Hexagonal BaCaPH from first principles

The starting structure is a calculated one from the Alexandria database (agm005180917).

r2SCAN: meta-GGA DFT (our DFT code), gave the structure
HSE06: hybrid DFT (Quantum ESPRESSO), at the r2SCAN geometry
PBEsol: plane-wave DFT (our DFT code), relaxed for itself
LDA+SOC: plane-wave DFT (VASP), at the r2SCAN geometry

Computing times, on virtual CPUs of a shared AMD EPYC server
Method | k-points | One run
r2SCAN (our DFT code) | 6×6×3 | 27 s on 1 CPU
PBEsol (our DFT code) | 6×6×3 | 20 s on 1 CPU
LDA+SOC (VASP) | 6×6×3 | not given
TASK (VASP) | 6×6×3 | not given
mBJ (VASP) | 6×6×3 | not given
HSE06 (Quantum ESPRESSO) | 4×4×2 | not given
HISS (our DFT code) | 4×4×2 | 49 s on 1 CPU
One run is the wall time to compute the 8-atom cell from scratch, at fixed geometry with those k-points, plus any analysis of its bands, orbitals and charges, which differs between methods.

The formation energy's elemental references include orthorhombic P.

Property | Method and value
Band gap (eV) | r2SCAN gives 2.01, HSE06 gives 2.44, PBEsol gives 1.70, LDA+SOC gives 1.61
Formation energy (eV/atom) | r2SCAN gives −1.062, PBEsol gives −0.906
Volume per atom (Å³) | r2SCAN gives 26.89, PBEsol gives 25.57
Mean static permittivity | r2SCAN gives 12.1, PBEsol gives 13.2
Bulk modulus (GPa) | PBEsol gives 36
Harmonic-mean electron mass (m_e) | r2SCAN gives 1.163, PBEsol gives 1.704

In r2SCAN the gap is indirect; the valence edge is mainly P p. r2SCAN+D4 in our DFT code has no result, as its dispersion term jumps near this geometry.

At 0 K, r2SCAN finds no imaginary vibration at the zone centre.

{"space_group": "P63mc (No. 186)", "abc_angstrom": [4.779, 4.779, 10.874], "angles": [90, 90, 120], "sites": [["H", "2a", 0, 0, 0.453], ["P", "2b", 0.6667, 0.3333, 0.1868], ["Ca", "2a", 0, 0, 0.2422], ["Ba", "2b", 0.3333, 0.6667, 0.0008]]}

Ba has 3 H at 2.81 Å; Ca has 1 H at 2.29 and 3 P at 2.82 Å.